Relaxed structures: As4GeS8

Hydrostatic pressure was applied to As4GeS8. The atoms and the lattice relaxed at each pressure.

As4GeS8 (F-43m), unstable to distortion according to a learned potential, relaxed in PBEsol (GPAW):
{"group": "F-43m", "cell": {"a": 10.449}, "sites": [["As", "16e", 0.115, 0.115, 0.385], ["Ge", "4a", 0, 0, 0], ["S", "16e", 0.1173, 0.1173, 0.6173], ["S", "16e", 0.1235, 0.1235, 0.1235]]}

As4GeS8 (F-43m), unstable to distortion according to a learned potential, relaxed in r2SCAN (VASP):
{"group": "F-43m", "cell": {"a": 10.562}, "sites": [["As", "16e", 0.1144, 0.1144, 0.3856], ["Ge", "4a", 0, 0, 0], ["S", "16e", 0.1152, 0.1152, 0.6152], ["S", "16e", 0.1215, 0.1215, 0.1215]]}

As4GeS8 (F-43m), unstable to distortion according to a learned potential, relaxed in LDA (VASP):
{"group": "F-43m", "cell": {"a": 10.364}, "sites": [["As", "16e", 0.1153, 0.1153, 0.3847], ["Ge", "4a", 0, 0, 0], ["S", "16e", 0.1181, 0.1181, 0.6181], ["S", "16e", 0.1234, 0.1234, 0.1234]]}

As4GeS8 (F-43m), unstable to distortion according to a learned potential, relaxed in vdW-DF3-opt2 (Quantum ESPRESSO):
{"group": "F-43m", "cell": {"a": 10.532}, "sites": [["As", "16e", 0.1151, 0.1151, 0.3849], ["Ge", "4a", 0, 0, 0], ["S", "16e", 0.118, 0.118, 0.618], ["S", "16e", 0.1228, 0.1228, 0.1228]]}

As4GeS8 (F-43m), unstable to distortion according to a learned potential, relaxed in rSCAN (VASP):
{"group": "F-43m", "cell": {"a": 10.567}, "sites": [["As", "16e", 0.1143, 0.1143, 0.3857], ["Ge", "4a", 0, 0, 0], ["S", "16e", 0.1149, 0.1149, 0.6149], ["S", "16e", 0.1216, 0.1216, 0.1216]]}

As4GeS8 (F-43m), at 1.5 GPa, relaxed in HSE06 (VASP):
{"group": "F-43m", "cell": {"a": 10.434}, "sites": [["As", "16e", 0.1145, 0.1145, 0.3855], ["Ge", "4a", 0, 0, 0], ["S", "16e", 0.1157, 0.1157, 0.6157], ["S", "16e", 0.122, 0.122, 0.122]]}

As4GeS8 (F-43m), at 1.5 GPa, relaxed in PBEsol (GPAW):
{"group": "F-43m", "cell": {"a": 10.343}, "sites": [["As", "16e", 0.1153, 0.1153, 0.3847], ["Ge", "4a", 0, 0, 0], ["S", "16e", 0.119, 0.119, 0.619], ["S", "16e", 0.1241, 0.1241, 0.1241]]}

As4GeS8 (F-43m), at 1.5 GPa, relaxed in r2SCAN (VASP):
{"group": "F-43m", "cell": {"a": 10.451}, "sites": [["As", "16e", 0.1148, 0.1148, 0.3852], ["Ge", "4a", 0, 0, 0], ["S", "16e", 0.1168, 0.1168, 0.6168], ["S", "16e", 0.1221, 0.1221, 0.1221]]}

As4GeS8 (F-43m), at 1.5 GPa, relaxed in vdW-DF3-opt2 (Quantum ESPRESSO):
{"group": "F-43m", "cell": {"a": 10.422}, "sites": [["As", "16e", 0.1153, 0.1153, 0.3847], ["Ge", "4a", 0, 0, 0], ["S", "16e", 0.1198, 0.1198, 0.6198], ["S", "16e", 0.1234, 0.1234, 0.1234]]}

As4GeS8 (F-43m), at 1.5 GPa, relaxed in rSCAN (VASP):
{"group": "F-43m", "cell": {"a": 10.455}, "sites": [["As", "16e", 0.1147, 0.1147, 0.3853], ["Ge", "4a", 0, 0, 0], ["S", "16e", 0.1166, 0.1166, 0.6166], ["S", "16e", 0.1223, 0.1223, 0.1223]]}

As4GeS8 (F-43m), at 1.5 GPa, relaxed in LDA (SIESTA):
{"group": "F-43m", "cell": {"a": 10.332}, "sites": [["As", "16e", 0.1158, 0.1158, 0.3842], ["Ge", "4a", 0, 0, 0], ["S", "16e", 0.1212, 0.1212, 0.6212], ["S", "16e", 0.1246, 0.1246, 0.1246]]}

As4GeS8 (F-43m), at 3 GPa, relaxed in HSE06 (VASP):
{"group": "F-43m", "cell": {"a": 10.337}, "sites": [["As", "16e", 0.1147, 0.1147, 0.3853], ["Ge", "4a", 0, 0, 0], ["S", "16e", 0.1172, 0.1172, 0.6172], ["S", "16e", 0.1226, 0.1226, 0.1226]]}

As4GeS8 (F-43m), at 3 GPa, relaxed in PBEsol (GPAW):
{"group": "F-43m", "cell": {"a": 10.249}, "sites": [["As", "16e", 0.1154, 0.1154, 0.3846], ["Ge", "4a", 0, 0, 0], ["S", "16e", 0.1206, 0.1206, 0.6206], ["S", "16e", 0.1247, 0.1247, 0.1247]]}

As4GeS8 (F-43m), at 3 GPa, relaxed in r2SCAN (VASP):
{"group": "F-43m", "cell": {"a": 10.354}, "sites": [["As", "16e", 0.1151, 0.1151, 0.3849], ["Ge", "4a", 0, 0, 0], ["S", "16e", 0.1183, 0.1183, 0.6183], ["S", "16e", 0.1227, 0.1227, 0.1227]]}

As4GeS8 (F-43m), at 3 GPa, relaxed in vdW-DF3-opt2 (Quantum ESPRESSO):
{"group": "F-43m", "cell": {"a": 10.326}, "sites": [["As", "16e", 0.1155, 0.1155, 0.3845], ["Ge", "4a", 0, 0, 0], ["S", "16e", 0.1214, 0.1214, 0.6214], ["S", "16e", 0.1239, 0.1239, 0.1239]]}

As4GeS8 (F-43m), at 3 GPa, relaxed in rSCAN (VASP):
{"group": "F-43m", "cell": {"a": 10.358}, "sites": [["As", "16e", 0.115, 0.115, 0.385], ["Ge", "4a", 0, 0, 0], ["S", "16e", 0.1181, 0.1181, 0.6181], ["S", "16e", 0.1229, 0.1229, 0.1229]]}

As4GeS8 (F-43m), at 3 GPa, relaxed in LDA (SIESTA):
{"group": "F-43m", "cell": {"a": 10.243}, "sites": [["As", "16e", 0.1158, 0.1158, 0.3842], ["Ge", "4a", 0, 0, 0], ["S", "16e", 0.1228, 0.1228, 0.6228], ["S", "16e", 0.1251, 0.1251, 0.1251]]}

As4GeS8 (F-43m), at 4.5 GPa, relaxed in HSE06 (VASP):
{"group": "F-43m", "cell": {"a": 10.251}, "sites": [["As", "16e", 0.1149, 0.1149, 0.3851], ["Ge", "4a", 0, 0, 0], ["S", "16e", 0.1186, 0.1186, 0.6186], ["S", "16e", 0.1231, 0.1231, 0.1231]]}

As4GeS8 (F-43m), at 4.5 GPa, relaxed in PBEsol (GPAW):
{"group": "F-43m", "cell": {"a": 10.166}, "sites": [["As", "16e", 0.1155, 0.1155, 0.3845], ["Ge", "4a", 0, 0, 0], ["S", "16e", 0.1221, 0.1221, 0.6221], ["S", "16e", 0.1251, 0.1251, 0.1251]]}

As4GeS8 (F-43m), at 4.5 GPa, relaxed in LDA (VASP):
{"group": "F-43m", "cell": {"a": 10.1}, "sites": [["As", "16e", 0.1157, 0.1157, 0.3843], ["Ge", "4a", 0, 0, 0], ["S", "16e", 0.1227, 0.1227, 0.6227], ["S", "16e", 0.1249, 0.1249, 0.1249]]}

As4GeS8 (F-43m), at 4.5 GPa, relaxed in vdW-DF3-opt2 (Quantum ESPRESSO):
{"group": "F-43m", "cell": {"a": 10.24}, "sites": [["As", "16e", 0.1155, 0.1155, 0.3845], ["Ge", "4a", 0, 0, 0], ["S", "16e", 0.1228, 0.1228, 0.6228], ["S", "16e", 0.1244, 0.1244, 0.1244]]}

As4GeS8 (F-43m), at 4.5 GPa, relaxed in rSCAN (VASP):
{"group": "F-43m", "cell": {"a": 10.271}, "sites": [["As", "16e", 0.1152, 0.1152, 0.3848], ["Ge", "4a", 0, 0, 0], ["S", "16e", 0.1195, 0.1195, 0.6195], ["S", "16e", 0.1234, 0.1234, 0.1234]]}
